Crystal record: ZnSnAsSb (Cc)

The starting structure is a calculated one from the Open Quantum Materials Database.

The geometry is from HSE06 (our DFT code, 420 eV cutoff) under symmetry constraints. Single-point runs followed with the hybrid HISS+SOC (our DFT code). Values from r2SCAN (our DFT code) and the machine-learned potential PET-OMAD-S follow a separate relaxation.

Computing times, on virtual CPUs of a shared AMD EPYC server
Method | k-points | One run
HSE06 (our DFT code) | 5×5×4 | 2.6 min on 4 CPUs
HSE06 (VASP) | 3×3×2 | not given
r2SCAN (our DFT code) | 5×5×4 | 1.9 min on 1 CPU
HISS+SOC (our DFT code) | 3×3×2 | 8.3 min on 2 CPUs
PET-OMAD-S | n/a | under 1 s on 1 CPU
One run is the wall time to compute the 8-atom cell from scratch, at fixed geometry with those k-points, plus any analysis of its bands, orbitals and charges, which differs between methods. Semilocal runs correct the energies, forces and stresses of HSE06 (VASP) and HISS+SOC (our DFT code) for a coarse k-mesh, and a single run's time leaves them out.

HISS is a doubly range-separated hybrid on PBE, with exact exchange only at middle range.

data_ZnSnAsSb
_symmetry_space_group_name_H-M 'Cc'
_symmetry_Int_Tables_number 9
_cell_length_a 8.64
_cell_length_b 8.638
_cell_length_c 7.46
_cell_angle_alpha 90
_cell_angle_beta 125.14
_cell_angle_gamma 90
loop_
_atom_site_label
_atom_site_fract_x
_atom_site_fract_y
_atom_site_fract_z
Zn1 0.4999 0.6391 0.0001
As1 0.3523 0.1345 0.2505
Sn1 0.4758 0.1151 0.0001
Sb1 0.373 0.6135 0.2495

Zn has 2 As at 2.49 and 2 Sb at 2.66 Å; Sn has 2 As at 2.64 and 2 Sb at 2.80 to 2.81 Å.

Band gap (eV): HSE06 gives 0.44, r2SCAN gives 0.13, HISS+SOC gives 0.59
Formation energy (eV/atom): HSE06 gives −0.183, r2SCAN gives −0.173, PET-OMAD-S gives −0.075
Volume per atom (Å³): HSE06 gives 28.45, r2SCAN gives 28.26, PET-OMAD-S gives 27.84
Bulk modulus (GPa): PET-OMAD-S gives 50
Harmonic-mean electron mass (m_e): HISS+SOC gives 0.041
Harmonic-mean hole mass (m_e): HISS+SOC gives 0.08
Shear modulus (GPa): PET-OMAD-S gives 24
Debye temperature from elasticity (K): PET-OMAD-S gives 225

In HSE06 the gap is direct; the valence edge is mainly Sb p and As p; the conduction edge is mainly Sn s, Sb s and Zn s.

At 0 K, PBEsol in our DFT code finds no imaginary vibration at the zone centre.